C6HF2N3O6 (C2)

C6HF2N3O6 was modelled from C6HBr2N3O6 (C2) by replacing Br by F.

Method
Structure relaxed by HSE06+D3 in the program VASP. Relaxed separately: r2SCAN+D3(BJ) (our DFT code) and r2SCAN+rVV10 (our DFT code).

Computing times, on virtual CPUs of a shared AMD EPYC server
Method | k-points | One run
HSE06+D3 (VASP) | 3×3×3 | not given
r2SCAN+D3(BJ) (our DFT code) | 3×3×3 | 43 s on 1 CPU
r2SCAN+rVV10 (our DFT code) | 3×3×3 | 33 s on 1 CPU
PBE0 (VASP) | 2×2×2 | not given
One run is the wall time to compute the 18-atom cell from scratch, at fixed geometry with those k-points, plus any analysis of its bands, orbitals and charges, which differs between methods. Semilocal runs correct the energies, forces and stresses of HSE06+D3 (VASP) for a coarse k-mesh, and a single run's time leaves them out.

The formation energy's elemental references include diamond-cubic C. HSE06+D3 (VASP): In tests on layered crystals, this functional mostly had a layer's own lattice within 1%, but put the layers 2 to 3% too far apart. The HSE06+D3 k-mesh is coarse, which can put its gap about 0.05 eV off.

Structure
The crystal is monoclinic (C2). Its primitive cell in extended XYZ format, in Å:
18
Lattice="4.8281 -3.9831 0.0834 4.8281 3.9831 0.0834 -0.7883 0 5.9319" pbc="T T T"
H 4.434 0.139 3.049
C 4.434 -3.689 3.049
C 5.241 -3.013 2.151
C 3.627 -3.013 3.948
C 5.254 -1.623 2.177
C 3.614 -1.623 3.921
C 4.434 -0.941 3.049
N 6.089 -0.841 1.279
N 2.779 -0.841 4.82
N 4.434 2.815 3.049
O 6.375 -1.333 0.201
O 2.493 -1.333 5.898
O 6.428 0.267 1.666
O 2.44 0.267 4.433
O 3.933 2.263 2.087
O 4.935 2.263 4.012
F 1.173 0.266 1.257
F 7.695 0.266 4.842

Properties
Band gap (eV): HSE06+D3 gives 4.25, r2SCAN+D3(BJ) gives 3.07, r2SCAN+rVV10 gives 3.01
Formation energy (eV/atom): r2SCAN+D3(BJ) gives −0.278, r2SCAN+rVV10 gives −0.284
Volume per atom (Å³): HSE06+D3 gives 12.70, r2SCAN+D3(BJ) gives 12.38, r2SCAN+rVV10 gives 12.06
Harmonic-mean electron mass (m_e): HSE06+D3 gives 2.851, r2SCAN+D3(BJ) gives 4.443, r2SCAN+rVV10 gives 4.184

In HSE06+D3 the gap is indirect; the valence edge is mainly C p and O p.

Stability
At 0 K, rVV10 in our DFT code finds almost no stiffness against one strain.